Relaxed structures: Cu3SbS4

The amount of Zn in Cu3SbS4 was varied, by putting it in place of one Cu atom (site 2 of 2) in cells of 32 and 16 atoms. In each cell the atoms and the lattice relaxed.

Cu3SbS4 (I-42m), relaxed in PBE (GPAW):
{"group": "I-42m", "cell": {"a": 5.441, "c": 10.86}, "sites": [["Cu", "2b", 0, 0, 0.5], ["Cu", "4d", 0, 0.5, 0.25], ["S", "8i", 0.2364, 0.2364, 0.6323], ["Sb", "2a", 0, 0, 0]]}

Zn substituting for Cu (site 2 of 2) in Cu3SbS4 (I-42m), 8.33% Zn, relaxed in r2SCAN (VASP):
{"group": "I-4m2", "cell": {"a": 7.642, "c": 21.501}, "sites": [["Cu", "2a", 0, 0, 0], ["Cu", "2c", 0, 0.5, 0.25], ["Cu", "2d", 0, 0.5, 0.75], ["Cu", "16j", 0.2473, 0.2498, 0.1262], ["S", "8i", 0, 0.2309, 0.0676], ["S", "8i", 0, 0.2412, 0.5677], ["S", "8i", 0, 0.2624, 0.3154], ["S", "8i", 0, 0.2638, 0.8154], ["Sb", "4e", 0, 0, 0.2497], ["Sb", "4f", 0, 0.5, 0.004], ["Zn", "2b", 0, 0, 0.5]]}

Zn substituting for Cu (site 2 of 2) in Cu3SbS4 (I-42m), 8.33% Zn, relaxed in PBE (GPAW):
{"group": "I-4m2", "cell": {"a": 7.737, "c": 21.745}, "sites": [["Cu", "2a", 0, 0, 0], ["Cu", "2c", 0, 0.5, 0.25], ["Cu", "2d", 0, 0.5, 0.75], ["Cu", "16j", 0.2471, 0.2498, 0.1261], ["S", "8i", 0, 0.2304, 0.0677], ["S", "8i", 0, 0.2406, 0.5678], ["S", "8i", 0, 0.2638, 0.3158], ["S", "8i", 0, 0.2652, 0.8157], ["Sb", "4e", 0, 0, 0.2497], ["Sb", "4f", 0, 0.5, 0.0037], ["Zn", "2b", 0, 0, 0.5]]}

Zn substituting for Cu (site 2 of 2) in Cu3SbS4 (I-42m), 8.33% Zn, relaxed in LDA (SIESTA):
{"group": "I-4m2", "cell": {"a": 7.561, "c": 21.264}, "sites": [["Cu", "2a", 0, 0, 0], ["Cu", "2c", 0, 0.5, 0.25], ["Cu", "2d", 0, 0.5, 0.75], ["Cu", "16j", 0.2472, 0.2494, 0.1262], ["S", "8i", 0, 0.2246, 0.0688], ["S", "8i", 0, 0.2384, 0.5692], ["S", "8i", 0, 0.2693, 0.317], ["S", "8i", 0, 0.2695, 0.8165], ["Sb", "4e", 0, 0, 0.2501], ["Sb", "4f", 0, 0.5, 0.0044], ["Zn", "2b", 0, 0, 0.5]]}

Zn substituting for Cu (site 2 of 2) in Cu3SbS4 (I-42m), 16.7% Zn, relaxed in r2SCAN (VASP) (doubtful):
16
Lattice="2.7246 2.7246 5.3852 -2.7246 -2.7246 5.3852 5.4231 -5.4231 0" pbc="T T T"
Cu 2.712 -2.712 0.045
Sb 0 0 0.106
S 3.964 -3.964 1.488
S 1.459 -1.459 1.488
S -1.329 -1.329 3.929
S 1.329 1.329 3.929
S 1.205 -4.218 3.95
S 4.218 -1.205 3.95
Sb 2.712 -2.712 5.254
Zn 0 0 5.349
S 4.119 -4.119 6.8
S 1.304 -1.304 6.8
Cu 2.687 -5.406 8.077
Cu 0.018 -2.736 8.077
Cu 5.406 -2.687 8.077
Cu 2.736 -0.018 8.077

Zn substituting for Cu (site 2 of 2) in Cu3SbS4 (I-42m), 16.7% Zn, relaxed in PBE (GPAW):
16
Lattice="2.7511 2.7511 5.4453 -2.7511 -2.7511 5.4453 5.4968 -5.4968 0" pbc="T T T"
Cu 2.748 -2.748 0.021
Sb 0 0 0.094
S 4.015 -4.015 1.485
S 1.482 -1.482 1.485
Cu 2.735 -5.475 2.723
Cu 0.022 -2.761 2.723
Cu 5.475 -2.735 2.723
Cu 2.761 -0.022 2.723
S 1.244 -4.253 3.985
S -1.331 -1.331 3.973
S 4.253 -1.244 3.985
S 1.331 1.331 3.973
Sb 2.748 -2.748 5.345
Zn 0 0 5.427
S 4.183 -4.183 6.895
S 1.314 -1.314 6.895

Zn substituting for Cu (site 2 of 2) in Cu3SbS4 (I-42m), 16.7% Zn, relaxed in LDA (SIESTA):
16
Lattice="2.6957 2.6957 5.3237 -2.6957 -2.6957 5.3237 5.3603 -5.3603 0" pbc="T T T"
Cu 2.68 -2.68 0.076
Sb 0 0 0.118
S 3.891 -3.891 1.515
S 1.47 -1.47 1.515
S -1.305 -1.305 3.849
S 1.305 1.305 3.849
S 1.147 -4.213 3.886
S 4.213 -1.147 3.886
Sb 2.68 -2.68 5.159
Zn 0 0 5.276
S 4.078 -4.078 6.733
S 1.282 -1.282 6.733
Cu 2.661 -5.334 7.984
Cu 0.027 -2.699 7.984
Cu 5.334 -2.661 7.984
Cu 2.699 -0.027 7.984
